Relaxed structures: ZrTiN2

Films of ZrTiN2 with (110) faces were cut to different thicknesses. Each has the bulk's composition, and bare surfaces. Indices refer to the conventional cell of the ordered crystal (P4/mmm). On the cubic axes of the simpler crystal in which Ti and Zr aren't told apart, (110) is of the type {100}. The in-plane lattice was held at the bulk's, and all atoms relaxed.

The (110) surface of ZrTiN2 (P4/mmm), 4.5 Å film, relaxed in PBE (Quantum ESPRESSO):
8
Lattice="4.4494 0 0 0 4.4538 0 0 0 15.2261" pbc="T T F"
N 0 0 6.519
Zr 0 2.227 6.52
N 2.225 2.227 6.478
Ti 2.225 0 6.672
Ti 2.225 2.227 8.554
Zr 0 0 8.706
N 2.225 0 8.748
N 0 2.227 8.707

The (110) surface of ZrTiN2 (P4/mmm), 6.7 Å film, relaxed in PBE (Quantum ESPRESSO):
12
Lattice="4.4494 0 0 0 4.4538 0 0 0 17.4521" pbc="T T F"
N 0 0 6.412
N 2.225 2.227 6.492
Zr 0 2.227 6.577
Ti 2.225 0 6.712
Zr 0 0 8.726
N 2.225 0 8.726
N 0 2.227 8.726
Ti 2.225 2.227 8.726
Ti 2.225 0 10.74
Zr 0 2.227 10.875
N 0 0 11.041
N 2.225 2.227 10.96

The (110) surface of ZrTiN2 (P4/mmm), 8.9 Å film, relaxed in PBE (Quantum ESPRESSO):
16
Lattice="4.4494 0 0 0 4.4538 0 0 0 19.6782" pbc="T T F"
N 0 0 6.43
Zr 0 2.227 6.558
N 2.225 2.227 6.557
Ti 2.225 0 6.741
N 0 2.227 8.649
N 2.225 0 8.716
Zr 0 0 8.761
Ti 2.225 2.227 8.832
Ti 2.225 0 10.846
Zr 0 2.227 10.917
N 0 0 11.03
N 2.225 2.227 10.962
Ti 2.225 2.227 12.937
Zr 0 0 13.12
N 2.225 0 13.121
N 0 2.227 13.248
